Relaxed structures: IrGe

In IrGe, every Ir atom was replaced by Ti, Mo or Pt. Each began in the structure of IrGe, and the atoms and the lattice relaxed within its symmetry.

IrGe (P213), relaxed in LDA (GPAW):
{"group": "P2_13", "cell": {"a": 4.832}, "sites": [["Ge", "4a", 0.1627, 0.8373, 0.3373], ["Ir", "4a", 0.1668, 0.6668, 0.8332]]}

IrGe (P213), relaxed in r2SCAN-L (VASP):
{"group": "P2_13", "cell": {"a": 4.92}, "sites": [["Ge", "4a", 0.1663, 0.8337, 0.3337], ["Ir", "4a", 0.1708, 0.6708, 0.8292]]}

TiGe (P213), unstable to distortion according to a learned potential, relaxed in LDA (GPAW):
{"group": "P2_13", "cell": {"a": 4.982}, "sites": [["Ge", "4a", 0.1571, 0.8429, 0.3429], ["Ti", "4a", 0.1427, 0.6427, 0.8573]]}

TiGe (P213), unstable to distortion according to a learned potential, relaxed in r2SCAN-L (VASP):
{"group": "P2_13", "cell": {"a": 5.079}, "sites": [["Ge", "4a", 0.1581, 0.8419, 0.3419], ["Ti", "4a", 0.1419, 0.642, 0.858]]}

TiGe (P213), unstable to distortion according to a learned potential, relaxed in HSE06 (our DFT code):
{"group": "P2_13", "cell": {"a": 5.05}, "sites": [["Ge", "4a", 0.1579, 0.8421, 0.3421], ["Ti", "4a", 0.1417, 0.6417, 0.8583]]}

TiGe (P213), unstable to distortion according to a learned potential, relaxed in HISS (our DFT code):
{"group": "P2_13", "cell": {"a": 5.028}, "sites": [["Ge", "4a", 0.1584, 0.8416, 0.3416], ["Ti", "4a", 0.1415, 0.6415, 0.8585]]}

MoGe (P213), relaxed in LDA (GPAW):
{"group": "P2_13", "cell": {"a": 4.909}, "sites": [["Ge", "4a", 0.153, 0.847, 0.347], ["Mo", "4a", 0.1373, 0.6373, 0.8627]]}

MoGe (P213), relaxed in HISS (our DFT code):
{"group": "P2_13", "cell": {"a": 4.926}, "sites": [["Ge", "4a", 0.1521, 0.8479, 0.3479], ["Mo", "4a", 0.1354, 0.6354, 0.8646]]}

PtGe (P213), unstable to distortion according to a learned potential, relaxed in PBEsol (our DFT code):
{"group": "P2_13", "cell": {"a": 5.046}, "sites": [["Ge", "4a", 0.1829, 0.8171, 0.3171], ["Pt", "4a", 0.191, 0.691, 0.809]]}

PtGe (P213), unstable to distortion according to a learned potential, relaxed in HSE06 (our DFT code):
{"group": "P2_13", "cell": {"a": 5.061}, "sites": [["Ge", "4a", 0.1817, 0.8183, 0.3183], ["Pt", "4a", 0.1934, 0.6934, 0.8066]]}

PtGe (P213), unstable to distortion according to a learned potential, relaxed in HISS (our DFT code):
{"group": "P2_13", "cell": {"a": 5.041}, "sites": [["Ge", "4a", 0.1809, 0.8191, 0.3191], ["Pt", "4a", 0.1945, 0.6945, 0.8055]]}
